Relaxed structures: AgTlTe

In AgTlTe, one Te atom in 8 was replaced by As, I or Bi. All runs used one cell of 24 atoms, in which the atoms and the lattice relaxed.

As substituting for Te in AgTlTe (Pnma), 1 in 8, relaxed in r2SCAN:
24
Lattice="0.0183 4.8227 -7.7795 0.0183 -4.8227 -7.7795 -8.9437 4.8227 0.0177" pbc="T T T"
Ag -5.953 3.617 -14.869
Tl -4.592 1.018 -13.079
Te -7.256 3.617 -12.377
Ag -1.313 -1.206 -12.323
Ag -7.259 6.173 -11.111
Te -1.683 1.207 -10.848
Tl -4.248 3.617 -10.378
Tl -0.036 -1.206 -9.196
Tl -8.775 8.44 -9.16
Te -6.092 1.241 -8.549
Te -6.092 5.993 -8.549
Ag -3.055 1.172 -8.39
Ag -3.055 6.062 -8.39
Ag -6.423 3.617 -7.032
Te -2.711 3.617 -6.982
Te -2.874 -1.206 -6.841
Tl -0.04 -3.561 -6.395
Tl -0.04 1.15 -6.395
Tl -4.61 1.394 -5.3
Ag -1.102 -1.206 -4.598
As -7.345 3.617 -4.62
Ag -7.278 5.883 -3.332
Te -1.702 1.204 -3.068
Tl -4.391 3.617 -2.51

As substituting for Te in AgTlTe (Pnma), 1 in 8, relaxed in PBEsol:
24
Lattice="0.0161 4.7542 -7.6534 0.0161 -4.7542 -7.6534 -8.6427 4.7542 0.0156" pbc="T T T"
Ag -5.75 3.566 -14.625
Tl -4.541 1.096 -12.775
Te -7.043 3.566 -12.175
Ag -7.183 6.084 -10.861
Te -1.563 1.173 -10.726
Tl -4.052 3.566 -10.216
Tl -8.547 3.566 -8.996
Tl -8.47 8.32 -8.921
Te -5.86 1.218 -8.42
Te -5.86 5.913 -8.42
Ag -2.87 1.147 -8.298
Ag -5.928 3.566 -6.85
Te -2.793 3.566 -6.9
Te -2.798 -1.189 -6.779
Tl -0.047 -3.478 -6.328
Tl -0.047 1.101 -6.328
Tl -4.557 1.281 -5.122
Ag -1.331 3.566 -4.581
Ag -1.125 -1.189 -4.541
As -7.08 3.566 -4.545
Ag -7.199 5.801 -3.207
Te -1.579 1.204 -3.072
Tl -4.233 3.566 -2.511
Ag -2.886 1.23 -0.644

I substituting for Te in AgTlTe (Pnma), 1 in 8, relaxed in r2SCAN:
24
Lattice="-0.0272 5.0248 -7.9342 -0.0272 -5.0248 -7.9342 -8.7293 5.0248 -0.0278" pbc="T T T"
Tl -4.442 1.382 -13.42
Te -7.116 3.769 -12.786
Ag -1.537 -1.256 -12.478
Ag -7.432 1.436 -11.161
Ag -7.432 6.101 -11.161
Te -1.616 1.285 -11.118
Tl -4.434 3.769 -10.501
Tl -8.717 8.793 -9.424
Tl -8.609 3.769 -9.309
Te -5.987 1.231 -8.774
Te -5.987 6.306 -8.774
Ag -2.908 1.301 -8.585
Ag -2.908 6.236 -8.585
Ag -5.683 3.769 -7.518
Ag -5.902 -1.256 -7.4
Te -2.661 -1.256 -7.214
Te -2.7 3.769 -7.114
Tl -0.163 -3.829 -6.456
Tl -0.163 1.317 -6.456
Tl -4.414 1.13 -5.486
I -6.966 3.769 -4.81
Ag -1.938 -1.256 -4.502
Te -1.589 1.227 -3.184
Tl -4.129 3.769 -2.473

I substituting for Te in AgTlTe (Pnma), 1 in 8, relaxed in PBEsol:
24
Lattice="-0.0318 4.9197 -7.8149 -0.0318 -4.9197 -7.8149 -8.4765 4.9197 -0.0333" pbc="T T T"
Tl -4.343 1.333 -13.173
Te -6.962 3.69 -12.572
Te -1.562 1.256 -10.97
Ag -7.149 1.351 -11.02
Ag -7.149 6.028 -11.02
Tl -4.28 3.69 -10.324
Tl -8.334 3.69 -9.216
Tl -8.425 8.609 -9.247
Te -5.826 1.197 -8.609
Te -5.826 6.183 -8.609
Ag -2.849 1.273 -8.499
Ag -2.849 6.107 -8.499
Ag -5.616 3.69 -7.337
Ag -5.629 -1.23 -7.2
Te -2.604 -1.23 -7.13
Te -2.687 3.69 -7.031
Tl -0.212 -3.733 -6.401
Tl -0.212 1.273 -6.401
Tl -4.311 1.126 -5.358
I -6.816 3.69 -4.71
Ag -1.863 -1.23 -4.472
Ag -1.467 3.69 -4.53
Te -1.53 1.204 -3.155
Tl -3.984 3.69 -2.476

Bi substituting for Te in AgTlTe (Pnma), 1 in 8, relaxed in r2SCAN:
24
Lattice="-0.002 4.8836 -7.9033 -0.002 -4.8836 -7.9033 -8.8561 4.8836 -0.0004" pbc="T T T"
Tl -4.597 1.162 -13.254
Te -7.22 3.663 -12.666
Ag -7.429 1.26 -11.158
Ag -7.429 6.065 -11.158
Te -1.653 1.208 -11.065
Tl -4.266 3.663 -10.473
Tl -8.815 3.663 -9.285
Tl -8.702 8.546 -9.292
Te -6.065 1.235 -8.712
Te -6.065 6.091 -8.712
Ag -2.922 1.201 -8.554
Ag -5.899 -1.221 -7.254
Ag -5.903 3.663 -7.237
Te -2.862 -1.221 -7.068
Te -2.808 3.663 -7.119
Tl -0.084 -3.615 -6.509
Tl -0.084 1.173 -6.509
Tl -4.595 1.279 -5.351
Ag -1.389 -1.221 -4.662
Bi -7.231 3.663 -4.715
Ag -1.412 3.663 -4.674
Te -1.651 1.234 -3.162
Tl -4.316 3.663 -2.541
Ag -2.92 1.24 -0.651

Bi substituting for Te in AgTlTe (Pnma), 1 in 8, relaxed in PBEsol:
24
Lattice="-0.0189 4.7925 -7.8077 -0.0189 -4.7925 -7.8077 -8.6055 4.7925 -0.0194" pbc="T T T"
Ag -5.779 3.594 -14.941
Tl -4.544 1.147 -13.075
Te -7.067 3.594 -12.495
Te -1.587 1.185 -10.98
Ag -7.228 1.251 -10.969
Ag -7.228 5.938 -10.969
Tl -4.136 3.594 -10.392
Tl -8.512 3.594 -9.153
Tl -8.413 8.387 -9.16
Te -5.868 1.216 -8.579
Te -5.868 5.973 -8.579
Ag -2.858 1.186 -8.526
Ag -5.735 3.594 -7.102
Te -2.752 3.594 -7.083
Te -2.817 -1.198 -7.048
Tl -0.145 -3.546 -6.456
Tl -0.145 1.15 -6.456
Tl -4.525 1.249 -5.267
Ag -1.398 3.594 -4.672
Ag -1.463 -1.198 -4.643
Bi -7.088 3.594 -4.63
Te -1.568 1.211 -3.172
Tl -4.159 3.594 -2.554
Ag -2.839 1.21 -0.718
